Relaxed structures: Te

Hydrostatic pressure was applied to Te. The atoms and the lattice relaxed at each pressure.

Te (Pm-3m), relaxed in MS-PBEl (VASP):
{"group": "Pm-3m", "cell": {"a": 3.164}, "sites": [["Te", "1a", 0, 0, 0]]}

Te (Pm-3m), at 1.5 GPa, relaxed in AM05 (VASP):
{"group": "Pm-3m", "cell": {"a": 3.13}, "sites": [["Te", "1a", 0, 0, 0]]}

Te (Pm-3m), at 1.5 GPa, relaxed in MS-PBEl (VASP):
{"group": "Pm-3m", "cell": {"a": 3.138}, "sites": [["Te", "1a", 0, 0, 0]]}

Te (Pm-3m), at 1.5 GPa, relaxed in LDA (SIESTA):
{"group": "Pm-3m", "cell": {"a": 3.129}, "sites": [["Te", "1a", 0, 0, 0]]}

Te (Pm-3m), at 3 GPa, relaxed in AM05 (VASP):
{"group": "Pm-3m", "cell": {"a": 3.107}, "sites": [["Te", "1a", 0, 0, 0]]}

Te (Pm-3m), at 3 GPa, relaxed in MS-PBEl (VASP):
{"group": "Pm-3m", "cell": {"a": 3.115}, "sites": [["Te", "1a", 0, 0, 0]]}

Te (Pm-3m), at 3 GPa, relaxed in LDA (SIESTA):
{"group": "Pm-3m", "cell": {"a": 3.107}, "sites": [["Te", "1a", 0, 0, 0]]}

Te (Pm-3m), at 4.5 GPa, relaxed in PBEsol (our DFT code):
{"group": "Pm-3m", "cell": {"a": 3.084}, "sites": [["Te", "1a", 0, 0, 0]]}

Te (Pm-3m), at 4.5 GPa, relaxed in AM05 (VASP):
{"group": "Pm-3m", "cell": {"a": 3.086}, "sites": [["Te", "1a", 0, 0, 0]]}

Te (Pm-3m), at 4.5 GPa, relaxed in r2SCAN (our DFT code):
{"group": "Pm-3m", "cell": {"a": 3.117}, "sites": [["Te", "1a", 0, 0, 0]]}

Te (Pm-3m), at 4.5 GPa, relaxed in MS-PBEl (VASP):
{"group": "Pm-3m", "cell": {"a": 3.094}, "sites": [["Te", "1a", 0, 0, 0]]}

Te (Pm-3m), at 4.5 GPa, relaxed in HSE06 (our DFT code):
{"group": "Pm-3m", "cell": {"a": 3.091}, "sites": [["Te", "1a", 0, 0, 0]]}

Te (Pm-3m), at 4.5 GPa, relaxed in LDA (SIESTA):
{"group": "Pm-3m", "cell": {"a": 3.087}, "sites": [["Te", "1a", 0, 0, 0]]}
